Relaxed structures: Mg3P2

One point defect at a time was put into Mg3P2: Mg vacancy (6-fold site); Mg vacancy (4-fold site); O interstitial. The perfect cell has 30 atoms. Its lattice was held, and the atoms relaxed.

A neutral Mg vacancy (6-fold site) in Mg3P2 (P-3m1), 30-atom cell, spin-polarized, relaxed in r2SCAN (VASP):
{"group": "P-31m", "cell": {"a": 7.163, "c": 13.057}, "sites": [["Mg", "1b", 0, 0, 0.5], ["Mg", "2c", "1/3", "2/3", 0], ["Mg", "2d", "1/3", "2/3", 0.5], ["Mg", "6k", 0, 0.3102, 0.1664], ["Mg", "6k", 0, 0.3437, 0.6806], ["P", "6k", 0, 0.3267, 0.3819], ["P", "6k", 0, 0.3542, 0.8818]]}

A neutral Mg vacancy (4-fold site) in Mg3P2 (P-3m1), 30-atom cell, relaxed in r2SCAN (VASP):
{"group": "P31m", "cell": {"a": 7.163, "c": 13.057}, "sites": [["Mg", "1a", 0, 0, 0.6717], ["Mg", "2b", "1/3", "2/3", 0.1739], ["Mg", "2b", "1/3", "2/3", 0.6791], ["Mg", "3c", 0, 0.3098, 0.3138], ["Mg", "3c", 0, 0.3352, 0.8266], ["Mg", "3c", 0, 0.653, 0.4956], ["Mg", "3c", 0, 0.688, 0.011], ["P", "1a", 0, 0, 0.406], ["P", "1a", 0, 0, 0.8785], ["P", "2b", "1/3", "2/3", 0.3766], ["P", "2b", "1/3", "2/3", 0.884], ["P", "3c", 0, 0.3347, 0.1139], ["P", "3c", 0, 0.3371, 0.6186]]}

A neutral O interstitial in Mg3P2 (P-3m1), 30-atom cell, relaxed in r2SCAN (VASP):
31
Lattice="0 7.1628 0 -6.2031 -3.5814 0 0 0 13.0565" pbc="T T T"
P -4.098 4.737 1.375
P -0.014 4.827 1.375
P -2.079 1.187 1.587
Mg -6.162 -1.17 1.952
Mg -4.168 2.396 2.265
Mg -2.077 5.937 2.265
O -5.732 -0.922 3.861
Mg -4.311 -2.322 4.053
Mg -0.031 4.59 4.053
Mg -2.201 1.117 4.256
P -4.301 2.379 4.894
P -2.159 5.83 4.894
P -0.262 2.236 5.445
Mg -2.309 3.64 6.415
Mg -0.07 6.924 6.415
Mg -4.188 -0.03 6.664
P -2.043 1.208 7.94
P -6.134 1.243 8.106
P -4.058 4.81 8.106
Mg -6.189 -1.186 8.754
Mg -4.082 2.434 8.838
Mg -2.001 5.992 8.838
Mg -2.009 1.228 10.647
Mg -4.091 -2.346 10.716
Mg -6.145 1.212 10.716
P -6.177 -1.179 11.472
P -2.015 -1.133 11.467
P -4.056 2.403 11.467
Mg -4.01 0.073 12.973
Mg -6.189 3.545 12.972
Mg -2.093 3.612 12.972

A neutral O interstitial in Mg3P2 (P-3m1), 30-atom cell, relaxed in PBEsol (VASP):
31
Lattice="0 7.1639 0 -6.2041 -3.5819 0 0 0 12.9619" pbc="T T T"
P -4.101 4.735 1.343
P -0.018 4.827 1.343
P -2.079 1.188 1.552
Mg -6.162 -1.17 1.941
Mg -4.172 2.392 2.245
Mg -2.083 5.937 2.245
O -5.717 -0.913 3.855
Mg -4.308 -2.332 4.032
Mg -0.038 4.599 4.032
Mg -2.19 1.124 4.222
P -4.297 2.374 4.878
P -2.16 5.837 4.878
P -0.273 2.23 5.44
Mg -2.292 3.65 6.387
Mg -0.053 6.935 6.387
Mg -4.174 -0.022 6.579
P -2.034 1.214 7.842
P -6.143 1.239 8.025
P -4.066 4.807 8.025
Mg -6.185 -1.183 8.683
Mg -4.084 2.426 8.768
Mg -2.009 5.996 8.768
Mg -4.094 -2.354 10.643
Mg -6.153 1.214 10.643
Mg -2.008 1.228 10.562
P -6.18 -1.18 11.413
P -2.022 -1.131 11.403
P -4.059 2.397 11.403
Mg -4.024 0.065 12.875
Mg -6.203 3.559 12.88
Mg -2.087 3.594 12.88
